Relaxed structures: Ag12CuIn3

One point defect at a time was put into Ag12CuIn3: Ag vacancy (site 1 of 5); Ag vacancy (site 2 of 5); Ag vacancy (site 4 of 5). The perfect cell has 32 atoms. Its lattice was held, and the atoms relaxed.

A neutral Ag vacancy (site 1 of 5) in Ag12CuIn3 (P4/mmm), 32-atom cell, relaxed in r2SCAN:
{"group": "I4/mmm", "cell": {"a": 5.965, "c": 31.885}, "sites": [["Ag", "2b", 0, 0, 0.5], ["Ag", "4e", 0, 0, 0.1196], ["Ag", "4e", 0, 0, 0.2499], ["Ag", "4e", 0, 0, 0.3817], ["Ag", "16m", 0.2397, 0.2397, 0.0524], ["Ag", "16m", 0.2495, 0.2495, 0.316], ["Cu", "4c", 0, 0.5, 0], ["In", "4d", 0, 0.5, 0.25], ["In", "8g", 0, 0.5, 0.1173]]}

A neutral Ag vacancy (site 1 of 5) in Ag12CuIn3 (P4/mmm), 32-atom cell, relaxed in PBEsol:
{"group": "I4/mmm", "cell": {"a": 5.874, "c": 31.805}, "sites": [["Ag", "2b", 0, 0, 0.5], ["Ag", "4e", 0, 0, 0.1197], ["Ag", "4e", 0, 0, 0.25], ["Ag", "4e", 0, 0, 0.3814], ["Ag", "16m", 0.241, 0.241, 0.0531], ["Ag", "16m", 0.2497, 0.2497, 0.3158], ["Cu", "4c", 0, 0.5, 0], ["In", "4d", 0, 0.5, 0.25], ["In", "8g", 0, 0.5, 0.1179]]}

A neutral Ag vacancy (site 2 of 5) in Ag12CuIn3 (P4/mmm), 32-atom cell, relaxed in r2SCAN:
{"group": "I4/mmm", "cell": {"a": 5.965, "c": 31.885}, "sites": [["Ag", "2a", 0, 0, 0], ["Ag", "4e", 0, 0, 0.1289], ["Ag", "4e", 0, 0, 0.2497], ["Ag", "4e", 0, 0, 0.3727], ["Ag", "16m", 0.2479, 0.2479, 0.4366], ["Ag", "16m", 0.2492, 0.2492, 0.3073], ["Cu", "4d", 0, 0.5, 0.25], ["In", "4c", 0, 0.5, 0], ["In", "8g", 0, 0.5, 0.1286]]}

A neutral Ag vacancy (site 2 of 5) in Ag12CuIn3 (P4/mmm), 32-atom cell, relaxed in PBEsol:
{"group": "I4/mmm", "cell": {"a": 5.874, "c": 31.805}, "sites": [["Ag", "2a", 0, 0, 0], ["Ag", "4e", 0, 0, 0.1289], ["Ag", "4e", 0, 0, 0.2497], ["Ag", "4e", 0, 0, 0.3727], ["Ag", "16m", 0.2484, 0.2484, 0.4365], ["Ag", "16m", 0.2491, 0.2491, 0.3075], ["Cu", "4d", 0, 0.5, 0.25], ["In", "4c", 0, 0.5, 0], ["In", "8g", 0, 0.5, 0.1284]]}

A neutral Ag vacancy (site 4 of 5) in Ag12CuIn3 (P4/mmm), 32-atom cell, relaxed in r2SCAN:
31
Lattice="-4.2182 4.2182 0 -4.2182 -4.2182 0 0 -4.2182 15.9426" pbc="T T T"
Cu -4.218 -4.174 0.052
Ag -6.113 -2.109 0.111
Ag -2.323 -2.109 0.111
Cu -4.218 -0.044 0.052
Ag -4.218 2.109 1.713
Ag -6.327 0 1.825
Ag -2.109 0 1.825
In -4.218 -4.16 3.733
In -4.218 -0.058 3.733
Ag -6.347 -2.109 3.818
Ag -2.089 -2.109 3.818
Ag -4.218 -2.109 5.839
Ag -6.327 0 5.865
Ag -2.109 0 5.865
Ag -4.218 2.109 5.88
In -4.218 -4.219 7.943
Ag -6.317 -2.109 7.948
Ag -2.12 -2.109 7.948
In -4.218 0 7.943
Ag -4.218 -6.327 10.03
Ag -6.327 -4.218 10.031
Ag -2.109 -4.218 10.031
Ag -4.218 -2.109 10.027
In -4.218 -4.191 12.131
Ag -6.309 -2.109 12.095
Ag -2.127 -2.109 12.095
In -4.218 -0.027 12.131
Ag -4.218 -6.327 14.063
Ag -6.327 -4.218 14.209
Ag -2.109 -4.218 14.209
Ag -4.218 -2.109 14.296

A neutral Ag vacancy (site 4 of 5) in Ag12CuIn3 (P4/mmm), 32-atom cell, relaxed in PBEsol:
31
Lattice="-4.1534 4.1534 0 -4.1534 -4.1534 0 0 -4.1534 15.9026" pbc="T T T"
Cu -4.153 -4.12 0.048
Cu -4.153 -0.033 0.048
Ag -6.046 -2.077 0.1
Ag -2.261 -2.077 0.1
Ag -4.153 2.077 1.735
Ag -6.23 0 1.829
Ag -2.077 0 1.829
In -4.153 -4.094 3.74
In -4.153 -0.059 3.74
Ag -6.253 -2.077 3.814
Ag -2.054 -2.077 3.814
Ag -4.153 -2.077 5.836
Ag -6.23 0 5.855
Ag -2.077 0 5.855
Ag -4.153 2.077 5.875
In -4.153 -4.154 7.927
Ag -6.22 -2.077 7.929
Ag -2.087 -2.077 7.929
In -4.153 0 7.927
Ag -4.153 -6.23 10
Ag -6.23 -4.153 10.004
Ag -2.077 -4.153 10.004
Ag -4.153 -2.077 10
In -4.153 -4.133 12.088
Ag -6.215 -2.077 12.064
Ag -2.092 -2.077 12.064
In -4.153 -0.021 12.088
Ag -4.153 -6.23 14.036
Ag -6.23 -4.153 14.155
Ag -2.077 -4.153 14.155
Ag -4.153 -2.077 14.227
